Relaxed structures: SrCa3Pt2Pd

The Sr and Ca atoms of SrCa3Pt2Pd were arranged in different patterns on the sites that they share. All patterns used one cell of 14 atoms with 8 of these sites, and the atoms and the lattice relaxed.

SrCa3Pt2Pd (R3m), R3m order with 50% unlike pairs, relaxed in r2SCAN:
{"group": "R3m", "cell": {"a": 4.953, "c": 24.697}, "sites": [["Ca", "3a", 0, 0, 0.122], ["Ca", "3a", 0, 0, 0.3752], ["Ca", "3a", 0, 0, 0.627], ["Pd", "3a", 0, 0, 0.0022], ["Pt", "3a", 0, 0, 0.2534], ["Pt", "3a", 0, 0, 0.7466], ["Sr", "3a", 0, 0, 0.8736]]}

SrCa3Pt2Pd (R3m), R3m order with 50% unlike pairs, relaxed in PBEsol:
{"group": "R3m", "cell": {"a": 4.904, "c": 24.415}, "sites": [["Ca", "3a", 0, 0, 0.1223], ["Ca", "3a", 0, 0, 0.3755], ["Ca", "3a", 0, 0, 0.6266], ["Pd", "3a", 0, 0, 0.002], ["Pt", "3a", 0, 0, 0.254], ["Pt", "3a", 0, 0, 0.7461], ["Sr", "3a", 0, 0, 0.8735]]}

SrCa3Pt2Pd (R-3m), R-3m order with 50% unlike pairs, relaxed in r2SCAN:
{"group": "R-3m", "cell": {"a": 4.953, "c": 49.391}, "sites": [["Ca", "6c", 0, 0, 0.1872], ["Ca", "6c", 0, 0, 0.3131], ["Ca", "6c", 0, 0, 0.4395], ["Pd", "3a", 0, 0, 0], ["Pd", "3b", 0, 0, 0.5], ["Pt", "6c", 0, 0, 0.1272], ["Pt", "6c", 0, 0, 0.3738], ["Sr", "6c", 0, 0, 0.0637]]}

SrCa3Pt2Pd (R-3m), R-3m order with 50% unlike pairs, relaxed in PBEsol:
{"group": "R-3m", "cell": {"a": 4.904, "c": 48.817}, "sites": [["Ca", "6c", 0, 0, 0.1874], ["Ca", "6c", 0, 0, 0.3129], ["Ca", "6c", 0, 0, 0.4393], ["Pd", "3a", 0, 0, 0], ["Pd", "3b", 0, 0, 0.5], ["Pt", "6c", 0, 0, 0.1275], ["Pt", "6c", 0, 0, 0.3735], ["Sr", "6c", 0, 0, 0.0637]]}

SrCa3Pt2Pd (R-3m), R-3m order with 25% unlike pairs, relaxed in r2SCAN:
{"group": "R-3m", "cell": {"a": 5.008, "c": 48.415}, "sites": [["Ca", "6c", 0, 0, 0.0654], ["Ca", "6c", 0, 0, 0.1876], ["Ca", "6c", 0, 0, 0.4393], ["Pd", "3a", 0, 0, 0], ["Pd", "3b", 0, 0, 0.5], ["Pt", "6c", 0, 0, 0.1266], ["Pt", "6c", 0, 0, 0.3783], ["Sr", "6c", 0, 0, 0.3107]]}

SrCa3Pt2Pd (R-3m), R-3m order with 25% unlike pairs, relaxed in PBEsol:
{"group": "R-3m", "cell": {"a": 4.962, "c": 47.786}, "sites": [["Ca", "6c", 0, 0, 0.0651], ["Ca", "6c", 0, 0, 0.1879], ["Ca", "6c", 0, 0, 0.439], ["Pd", "3a", 0, 0, 0], ["Pd", "3b", 0, 0, 0.5], ["Pt", "6c", 0, 0, 0.1268], ["Pt", "6c", 0, 0, 0.3776], ["Sr", "6c", 0, 0, 0.3107]]}

SrCa3Pt2Pd (R3m), R3m order with 25% unlike pairs, relaxed in r2SCAN:
{"group": "R3m", "cell": {"a": 4.975, "c": 49.018}, "sites": [["Ca", "3a", 0, 0, 0.1889], ["Ca", "3a", 0, 0, 0.3093], ["Ca", "3a", 0, 0, 0.4409], ["Ca", "3a", 0, 0, 0.5622], ["Ca", "3a", 0, 0, 0.8141], ["Ca", "3a", 0, 0, 0.9352], ["Pd", "3a", 0, 0, 0.5014], ["Pd", "3a", 0, 0, 0.995], ["Pt", "3a", 0, 0, 0.1286], ["Pt", "3a", 0, 0, 0.3759], ["Pt", "3a", 0, 0, 0.6229], ["Pt", "3a", 0, 0, 0.8745], ["Sr", "3a", 0, 0, 0.0649], ["Sr", "3a", 0, 0, 0.6861]]}

SrCa3Pt2Pd (R3m), R3m order with 25% unlike pairs, relaxed in PBEsol:
{"group": "R3m", "cell": {"a": 4.928, "c": 48.378}, "sites": [["Ca", "3a", 0, 0, 0.0646], ["Ca", "3a", 0, 0, 0.1862], ["Ca", "3a", 0, 0, 0.4377], ["Ca", "3a", 0, 0, 0.5594], ["Ca", "3a", 0, 0, 0.6904], ["Ca", "3a", 0, 0, 0.811], ["Pd", "3a", 0, 0, 0.0046], ["Pd", "3a", 0, 0, 0.4987], ["Pt", "3a", 0, 0, 0.1259], ["Pt", "3a", 0, 0, 0.3765], ["Pt", "3a", 0, 0, 0.6247], ["Pt", "3a", 0, 0, 0.8714], ["Sr", "3a", 0, 0, 0.3136], ["Sr", "3a", 0, 0, 0.9353]]}
